Relaxed structures: TiBr2

Sheets with different numbers of (100) layers were taken from layered TiBr2, stacked as in the bulk. Each sheet stands free in vacuum, and its atoms and in-plane lattice relaxed.

TiBr2 (C2/m), relaxed in HSE06+D3 (VASP):
{"group": "C2/m", "cell": {"a": 13.902, "b": 3.378, "c": 6.14, "beta": 101.72}, "sites": [["Br", "4i", 0.1119, 0.5, 0.3474], ["Br", "4i", 0.1456, 0, 0.8662], ["Ti", "4i", 0.2486, 0, 0.3136]]}

A sheet of TiBr2 (C2/m), 1 layer, relaxed in r2SCAN+D3(BJ) (our DFT code):
6
Lattice="3.4107 0 0 0 6.1654 0 0 0 16.8303" pbc="T T F"
Br 1.705 4.308 6.523
Br 0 1.208 6.984
Ti 1.705 2.598 8.439
Ti 0 4.918 8.391
Br 1.705 0.142 9.847
Br 0 3.208 10.307

A sheet of TiBr2 (C2/m), 1 layer, relaxed in rVV10 (our DFT code):
6
Lattice="3.4475 0 0 0 6.2339 0 0 0 16.8303" pbc="T T F"
Br 1.724 4.351 6.494
Br 0 1.218 6.958
Ti 1.724 2.621 8.442
Ti 0 4.978 8.389
Br 1.724 0.147 9.873
Br 0 3.248 10.336

A sheet of TiBr2 (C2/m), 1 layer, relaxed in HSE06+D3 (VASP):
6
Lattice="3.3797 0 0 0 6.1477 0 0 0 16.8303" pbc="T T F"
Br 1.69 4.292 6.529
Br 0 1.204 6.99
Ti 1.69 2.605 8.435
Ti 0 4.889 8.395
Br 1.69 0.142 9.84
Br 0 3.202 10.302

A sheet of TiBr2 (C2/m), 2 layers, relaxed in r2SCAN+D3(BJ) (our DFT code):
12
Lattice="3.4094 0 0 0 6.1616 0 0 0 23.5249" pbc="T T F"
Br 1.705 4.304 6.517
Br 0 1.205 6.977
Ti 1.705 2.595 8.432
Ti 0 4.914 8.386
Br 1.705 0.143 9.839
Br 0 3.201 10.296
Br 0 5.66 13.229
Br 1.705 2.556 13.686
Ti 1.705 0.104 15.093
Ti 0 3.947 15.139
Br 0 1.494 16.548
Br 1.705 4.556 17.007

A sheet of TiBr2 (C2/m), 2 layers, relaxed in rVV10 (our DFT code):
12
Lattice="3.4489 0 0 0 6.2346 0 0 0 23.5249" pbc="T T F"
Br 1.724 4.352 6.486
Br 0 1.216 6.949
Ti 1.724 2.62 8.431
Ti 0 4.977 8.381
Br 1.724 0.147 9.864
Br 0 3.24 10.323
Br 0 5.725 13.202
Br 1.724 2.583 13.66
Ti 1.724 0.111 15.094
Ti 0 3.988 15.144
Br 0 1.515 16.576
Br 1.724 4.614 17.039

A sheet of TiBr2 (C2/m), 2 layers, relaxed in HSE06+D3 (VASP):
12
Lattice="3.3784 0 0 0 6.1455 0 0 0 23.5249" pbc="T T F"
Br 1.689 4.294 6.436
Br 0 1.206 6.897
Ti 1.689 2.608 8.341
Ti 0 4.89 8.302
Br 1.689 0.146 9.745
Br 0 3.2 10.204
Br 0 5.637 13.321
Br 1.689 2.546 13.78
Ti 1.689 0.084 15.184
Ti 0 3.947 15.223
Br 0 1.485 16.628
Br 1.689 4.543 17.089

A sheet of TiBr2 (C2/m), 3 layers, relaxed in r2SCAN+D3(BJ) (our DFT code):
18
Lattice="3.4087 0 0 0 6.1597 0 0 0 30.2194" pbc="T T F"
Br 1.704 4.304 6.514
Br 0 1.206 6.973
Ti 1.704 2.595 8.428
Ti 0 4.914 8.381
Br 1.704 0.145 9.835
Br 0 3.201 10.291
Br 0 5.657 13.224
Br 1.704 2.553 13.68
Ti 1.704 0.103 15.088
Ti 0 3.944 15.132
Br 0 1.494 16.54
Br 1.704 4.549 16.995
Br 1.704 0.845 19.928
Br 0 3.902 20.384
Ti 0 1.451 21.792
Ti 1.704 5.293 21.838
Br 1.704 2.841 23.247
Br 0 5.902 23.706

A sheet of TiBr2 (C2/m), 3 layers, relaxed in rVV10 (our DFT code):
18
Lattice="3.4502 0 0 0 6.2347 0 0 0 30.2194" pbc="T T F"
Br 1.725 4.353 6.5
Br 0 1.217 6.963
Ti 1.725 2.62 8.445
Ti 0 4.978 8.395
Br 1.725 0.147 9.877
Br 0 3.24 10.336
Br 0 5.725 13.195
Br 1.725 2.581 13.653
Ti 1.725 0.109 15.086
Ti 0 3.987 15.133
Br 0 1.515 16.567
Br 1.725 4.606 17.024
Br 1.725 0.856 19.884
Br 0 3.949 20.342
Ti 0 1.476 21.775
Ti 1.725 5.353 21.825
Br 1.725 2.879 23.256
Br 0 5.978 23.719

A sheet of TiBr2 (C2/m), 4 layers, relaxed in r2SCAN+D3(BJ) (our DFT code):
24
Lattice="3.4085 0 0 0 6.1598 0 0 0 36.914" pbc="T T F"
Br 1.704 4.305 6.503
Br 0 1.206 6.963
Ti 1.704 2.596 8.418
Ti 0 4.915 8.372
Br 1.704 0.146 9.826
Br 0 3.203 10.282
Br 0 5.658 13.217
Br 1.704 2.554 13.673
Ti 1.704 0.104 15.081
Ti 0 3.945 15.125
Br 0 1.495 16.534
Br 1.704 4.55 16.989
Br 1.704 0.845 19.925
Br 0 3.9 20.38
Ti 0 1.451 21.789
Ti 1.704 5.292 21.833
Br 1.704 2.842 23.241
Br 0 5.897 23.697
Br 0 2.193 26.632
Br 1.704 5.25 27.088
Ti 0 0.481 28.542
Ti 1.704 2.799 28.496
Br 0 4.19 29.951
Br 1.704 1.091 30.411

A sheet of TiBr2 (C2/m), 4 layers, relaxed in rVV10 (our DFT code):
24
Lattice="3.4513 0 0 0 6.2353 0 0 0 36.914" pbc="T T F"
Br 1.726 4.353 6.533
Br 0 1.216 6.996
Ti 0 4.977 8.427
Ti 1.726 2.62 8.477
Br 1.726 0.146 9.909
Br 0 3.239 10.367
Br 0 5.727 13.213
Br 1.726 2.583 13.671
Ti 1.726 0.11 15.103
Ti 0 3.988 15.15
Br 0 1.516 16.582
Br 1.726 4.607 17.039
Br 1.726 0.856 19.875
Br 0 3.946 20.332
Ti 0 1.474 21.764
Ti 1.726 5.352 21.811
Br 1.726 2.88 23.243
Br 0 5.97 23.701
Br 0 2.223 26.547
Br 1.726 5.316 27.005
Ti 1.726 2.842 28.437
Ti 0 0.485 28.487
Br 0 4.246 29.918
Br 1.726 1.109 30.381
